Relaxed structures: Pd2AuAl

In Pd2AuAl, every Pd atom was replaced by Cu or Ag. Each began in the structure of Pd2AuAl, and the atoms and the lattice relaxed within its symmetry.

Pd2AuAl (P4/mmm), relaxed in r2SCAN (VASP):
{"group": "P4/mmm", "cell": {"a": 2.921, "c": 7.099}, "sites": [["Al", "1d", 0.5, 0.5, 0.5], ["Au", "1c", 0.5, 0.5, 0], ["Pd", "2g", 0, 0, 0.2841]]}

Pd2AuAl (P4/mmm), relaxed in PBEsol (VASP):
{"group": "P4/mmm", "cell": {"a": 2.903, "c": 7.033}, "sites": [["Al", "1d", 0.5, 0.5, 0.5], ["Au", "1c", 0.5, 0.5, 0], ["Pd", "2g", 0, 0, 0.2814]]}

Pd2AuAl (P4/mmm), relaxed in SOGGA (VASP):
{"group": "P4/mmm", "cell": {"a": 2.892, "c": 7.011}, "sites": [["Al", "1d", 0.5, 0.5, 0.5], ["Au", "1c", 0.5, 0.5, 0], ["Pd", "2g", 0, 0, 0.2803]]}

Pd2AuAl (P4/mmm), relaxed in AM05 (Quantum ESPRESSO):
{"group": "P4/mmm", "cell": {"a": 2.903, "c": 7.029}, "sites": [["Al", "1d", 0.5, 0.5, 0.5], ["Au", "1c", 0.5, 0.5, 0], ["Pd", "2g", 0, 0, 0.2813]]}

Cu2AuAl (P4/mmm), unstable to distortion according to a learned potential, relaxed in PBEsol (VASP):
{"group": "P4/mmm", "cell": {"a": 3.122, "c": 5.547}, "sites": [["Al", "1d", 0.5, 0.5, 0.5], ["Au", "1c", 0.5, 0.5, 0], ["Cu", "2g", 0, 0, 0.2681]]}

Cu2AuAl (P4/mmm), unstable to distortion according to a learned potential, relaxed in SOGGA (VASP):
{"group": "P4/mmm", "cell": {"a": 3.106, "c": 5.548}, "sites": [["Al", "1d", 0.5, 0.5, 0.5], ["Au", "1c", 0.5, 0.5, 0], ["Cu", "2g", 0, 0, 0.2673]]}

Cu2AuAl (P4/mmm), unstable to distortion according to a learned potential, relaxed in AM05 (Quantum ESPRESSO):
{"group": "P4/mmm", "cell": {"a": 3.109, "c": 5.563}, "sites": [["Al", "1d", 0.5, 0.5, 0.5], ["Au", "1c", 0.5, 0.5, 0], ["Cu", "2g", 0, 0, 0.2686]]}

Ag2AuAl (P4/mmm), relaxed in SOGGA (VASP):
{"group": "P4/mmm", "cell": {"a": 2.896, "c": 7.688}, "sites": [["Ag", "2g", 0, 0, 0.2637], ["Al", "1d", 0.5, 0.5, 0.5], ["Au", "1c", 0.5, 0.5, 0]]}

Ag2AuAl (P4/mmm), relaxed in AM05 (Quantum ESPRESSO):
{"group": "P4/mmm", "cell": {"a": 2.905, "c": 7.706}, "sites": [["Ag", "2g", 0, 0, 0.2648], ["Al", "1d", 0.5, 0.5, 0.5], ["Au", "1c", 0.5, 0.5, 0]]}

Cu2AuAl (P4/mmm), held on the lattice of Pd2AuAl, relaxed in r2SCAN (VASP):
{"group": "P4/mmm", "cell": {"a": 2.921, "c": 7.101}, "sites": [["Al", "1d", 0.5, 0.5, 0.5], ["Au", "1c", 0.5, 0.5, 0], ["Cu", "2g", 0, 0, 0.2682]]}

Cu2AuAl (P4/mmm), held on the lattice of Pd2AuAl, relaxed in PBEsol (VASP):
{"group": "P4/mmm", "cell": {"a": 2.903, "c": 7.034}, "sites": [["Al", "1d", 0.5, 0.5, 0.5], ["Au", "1c", 0.5, 0.5, 0], ["Cu", "2g", 0, 0, 0.2654]]}

Cu2AuAl (P4/mmm), held on the lattice of Pd2AuAl, relaxed in SOGGA (VASP):
{"group": "P4/mmm", "cell": {"a": 2.891, "c": 7.013}, "sites": [["Al", "1d", 0.5, 0.5, 0.5], ["Au", "1c", 0.5, 0.5, 0], ["Cu", "2g", 0, 0, 0.2642]]}

Cu2AuAl (P4/mmm), held on the lattice of Pd2AuAl, relaxed in AM05 (Quantum ESPRESSO):
{"group": "P4/mmm", "cell": {"a": 2.902, "c": 7.031}, "sites": [["Al", "1d", 0.5, 0.5, 0.5], ["Au", "1c", 0.5, 0.5, 0], ["Cu", "2g", 0, 0, 0.2656]]}
